Crystal record: CoMn3Te4 (P-3m1)

This crystal was built from CdMn3Te4 (P-3m1; itself made from MnTe by substitution) by replacing Cd by Co.

Method
We optimised the atoms and lattice with plane-wave PBE in GPAW, keeping the symmetry. For comparison we relaxed it with the machine-learned potential PET-OMat-S and PBEsol (VASP).

Computing times, on virtual CPUs of a shared server
Method | k-points | One run
PBE (GPAW) | 10×10×3 | 3.1 min on 8 CPUs
PBEsol (VASP) | 10×10×3 | not given
PET-OMat-S | n/a | under 1 s on 1 CPU
One run is the wall time to compute the 8-atom cell from scratch, at fixed geometry with those k-points, plus any analysis of its bands, orbitals and charges, which differs between methods.

The density of states is a broadened average over interpolated bands, and can be 20% or more from the value at the Fermi level itself. The formation energy's elemental references include antiferromagnetic fcc Mn. Bulk CoMn3Te4 was computed with parallel spins. At its relaxed geometry under PBE, one antiparallel start ends about 25 meV per magnetic atom lower, so the moment, gap and stability given are not the ground state's.

Properties
Formation energy (eV/atom): PBE gives −0.041, PET-OMat-S gives −0.111, PBEsol gives −0.036
Spin moment per atom (μB): PBE gives 1.64, PBEsol gives 1.34
Volume per atom (Å³): PBE gives 21.28, PET-OMat-S gives 21.57, PBEsol gives 19.40
Bulk modulus (GPa): PET-OMat-S gives 49
Density of states at E_F (states/eV per atom): PBE gives 0.78, PBEsol gives 0.95

It has no band gap in PBE, and the states at the Fermi level are mainly Mn d and Co d.

Stability
At 0 K, PET-OMat-S finds no imaginary vibration in a supercell of 32 atoms.

Structure
{"space_group": "P-3m1 (No. 164)", "abc_angstrom": [4.177, 4.177, 11.271], "angles": [90, 90, 120], "sites": [["Mn", "2c", 0, 0, 0.2402], ["Mn", "1b", 0, 0, 0.5], ["Co", "1a", 0, 0, 0], ["Te", "2d", 0.3333, 0.6667, 0.1091], ["Te", "2d", 0.6667, 0.3333, 0.3686]]}